Computed properties of Y3ScAl4 (P4/mmm)

The starting structure is a calculated one from the Alexandria database (agm005926593).

Method
We optimised the atoms and lattice with plane-wave r2SCAN in our DFT code, keeping the symmetry. We then ran the hybrid HSE06 (our DFT code) on the result. For comparison we relaxed it with PBEsol (our DFT code) and the machine-learned potential PET-OMat-S.

Computing times, on virtual CPUs of a shared AMD EPYC server
Method | k-points | One run
r2SCAN (our DFT code) | 12×12×3 | 48 s on 1 CPU
r2SCAN (VASP) | 12×12×3 | not given
PBEsol (our DFT code) | 12×12×3 | 30 s on 1 CPU
mBEEF (VASP) | 12×12×3 | not given
r2SCAN+D3(BJ)-ATM (our DFT code) | 12×12×3 | 35 s on 1 CPU
HSE06 (our DFT code) | 11×11×3 | 52 s on 6 CPUs
HSEsol (our DFT code) | 11×11×3 | 41 s on 6 CPUs
PET-OMat-S | n/a | under 1 s on 1 CPU
One run is the wall time to compute the 8-atom cell from scratch, at fixed geometry with those k-points, plus any analysis of its bands, orbitals and charges, which differs between methods.

HSE06 tends to make a metal's bands too wide and its moments too large, so a GGA is often nearer to measurement. The density of states is a broadened average over interpolated bands, and can be 20% or more from the value at the Fermi level itself.

Structure
data_Y3ScAl4
_symmetry_space_group_name_H-M 'P4/mmm'
_symmetry_Int_Tables_number 123
_cell_length_a 3.537
_cell_length_b 3.537
_cell_length_c 14.268
_cell_angle_alpha 90
_cell_angle_beta 90
_cell_angle_gamma 90
loop_
_atom_site_label
_atom_site_fract_x
_atom_site_fract_y
_atom_site_fract_z
Al1 0.5 0.5 0.1303
Al2 0.5 0.5 0.3925
Sc1 0 0 0.5
Y1 0 0 0
Y2 0 0 0.2599

Properties
Property | r2SCAN | HSE06 | PBEsol | PET-OMat-S
Formation energy (eV/atom) | −0.465 | n/a | −0.443 | −0.427
Volume per atom (Å³) | 22.31 | n/a | 21.65 | 22.32
Bulk modulus (GPa) | n/a | n/a | 70 | 67
Density of states at E_F (states/eV per atom) | 0.34 | 0.27 | 0.37 | n/a
Shear modulus (GPa) | n/a | n/a | 41 | 35
Highest phonon at Γ (cm⁻¹) | n/a | n/a | 268 | 261

It has no band gap in r2SCAN, and the states at the Fermi level are mainly Y d and Sc d. It has none in HSE06 or HSEsol either.

Stability
At 0 K, PBEsol finds no imaginary vibration at the zone centre.